Relaxed structures: Y2ScInN4

In Y2ScInN4, every Y atom was replaced by La or Lu. Each began in the structure of Y2ScInN4, and the atoms and the lattice relaxed within its symmetry.

Y2ScInN4 (P4/mmm), relaxed in PBEsol (VASP):
{"group": "P4/mmm", "cell": {"a": 4.736, "c": 4.713}, "sites": [["In", "1d", 0.5, 0.5, 0.5], ["N", "1a", 0, 0, 0], ["N", "1c", 0.5, 0.5, 0], ["N", "2e", 0, 0.5, 0.5], ["Sc", "1b", 0, 0, 0.5], ["Y", "2f", 0, 0.5, 0]]}

Y2ScInN4 (P4/mmm), relaxed in vdW-DF3-opt1 (Quantum ESPRESSO):
{"group": "P4/mmm", "cell": {"a": 4.746, "c": 4.723}, "sites": [["In", "1d", 0.5, 0.5, 0.5], ["N", "1a", 0, 0, 0], ["N", "1c", 0.5, 0.5, 0], ["N", "2e", 0, 0.5, 0.5], ["Sc", "1b", 0, 0, 0.5], ["Y", "2f", 0, 0.5, 0]]}

La2ScInN4 (P4/mmm), unstable to distortion according to a learned potential, relaxed in PBEsol (VASP):
{"group": "P4/mmm", "cell": {"a": 5.003, "c": 4.925}, "sites": [["In", "1d", 0.5, 0.5, 0.5], ["La", "2f", 0, 0.5, 0], ["N", "1a", 0, 0, 0], ["N", "1c", 0.5, 0.5, 0], ["N", "2e", 0, 0.5, 0.5], ["Sc", "1b", 0, 0, 0.5]]}

La2ScInN4 (P4/mmm), unstable to distortion according to a learned potential, relaxed in vdW-DF3-opt1 (Quantum ESPRESSO):
{"group": "P4/mmm", "cell": {"a": 5.018, "c": 4.947}, "sites": [["In", "1d", 0.5, 0.5, 0.5], ["La", "2f", 0, 0.5, 0], ["N", "1a", 0, 0, 0], ["N", "1c", 0.5, 0.5, 0], ["N", "2e", 0, 0.5, 0.5], ["Sc", "1b", 0, 0, 0.5]]}

Lu2ScInN4 (P4/mmm), relaxed in PBEsol (VASP):
{"group": "P4/mmm", "cell": {"a": 4.653, "c": 4.645}, "sites": [["In", "1d", 0.5, 0.5, 0.5], ["Lu", "2f", 0, 0.5, 0], ["N", "1a", 0, 0, 0], ["N", "1c", 0.5, 0.5, 0], ["N", "2e", 0, 0.5, 0.5], ["Sc", "1b", 0, 0, 0.5]]}

La2ScInN4 (P4/mmm), held on the lattice of Y2ScInN4, relaxed in r2SCAN (VASP):
{"group": "P4/mmm", "cell": {"a": 4.768, "c": 4.745}, "sites": [["In", "1d", 0.5, 0.5, 0.5], ["La", "2f", 0, 0.5, 0], ["N", "1a", 0, 0, 0], ["N", "1c", 0.5, 0.5, 0], ["N", "2e", 0, 0.5, 0.5], ["Sc", "1b", 0, 0, 0.5]]}

La2ScInN4 (P4/mmm), held on the lattice of Y2ScInN4, relaxed in PBEsol (VASP):
{"group": "P4/mmm", "cell": {"a": 4.737, "c": 4.714}, "sites": [["In", "1d", 0.5, 0.5, 0.5], ["La", "2f", 0, 0.5, 0], ["N", "1a", 0, 0, 0], ["N", "1c", 0.5, 0.5, 0], ["N", "2e", 0, 0.5, 0.5], ["Sc", "1b", 0, 0, 0.5]]}
